Ti5Ni2Si2Ge2 (P3m1)

Ti5Ni2Si2Ge2 was derived from Co5Ni2Si2Ge2 (P3m1; itself made from Co7Ge4 by substitution) by replacing Co by Ti.

Method
The geometry is from r2SCAN (VASP, 500 eV cutoff) under symmetry constraints. Values from PBEsol (VASP) and the machine-learned potential PET-OMat-S follow a separate relaxation.

Computing times, on virtual CPUs of a shared Intel Xeon server
Method | k-points | One run
r2SCAN (VASP) | 10×10×4 | 2.9 min on 16 CPUs
PBEsol (VASP) | 10×10×4 | 1.9 min on 6 CPUs
PET-OMat-S | n/a | under 1 s on 1 CPU
One run is the wall time to compute the 11-atom cell from scratch, at fixed geometry with those k-points, plus any analysis of its bands, orbitals and charges, which differs between methods.

A machine-learned potential finds that this structure, once disturbed, distorts and gains at least 104 meV per atom. The properties listed below are for a state with no moment on Ni. The density of states is a broadened average over interpolated bands, and can be 20% or more from the value at the Fermi level itself.

Structure
data_Ti5Ni2Si2Ge2
_symmetry_space_group_name_H-M 'P3m1'
_symmetry_Int_Tables_number 156
_cell_length_a 4.329
_cell_length_b 4.329
_cell_length_c 10.313
_cell_angle_alpha 90
_cell_angle_beta 90
_cell_angle_gamma 120
loop_
_atom_site_label
_atom_site_fract_x
_atom_site_fract_y
_atom_site_fract_z
Si1 0.6667 0.3333 0.7626
Si2 0.6667 0.3333 0.2401
Ti1 0 0 0.8828
Ti2 0 0 0.3738
Ti3 0.6667 0.3333 0.502
Ti4 0.3333 0.6667 0.7387
Ti5 0.3333 0.6667 0.2454
Ni1 0 0 0.1199
Ni2 0 0 0.6451
Ge1 0.3333 0.6667 0.997
Ge2 0.3333 0.6667 0.4926

Stability
At 0 K, PET-OMat-S finds it unstable, with imaginary vibration at the zone centre (down to 76i cm⁻¹).

Properties
Formation energy (eV/atom): r2SCAN gives −0.339, PBEsol gives −0.394, PET-OMat-S gives −0.352
Volume per atom (Å³): r2SCAN gives 15.22, PBEsol gives 14.82, PET-OMat-S gives 15.36
Density of states within 0.4 eV of E_F (states/eV per atom): r2SCAN gives 0.87, PBEsol gives 0.97

It has no band gap in r2SCAN, and the states at the Fermi level are mainly Ti d and Ni d.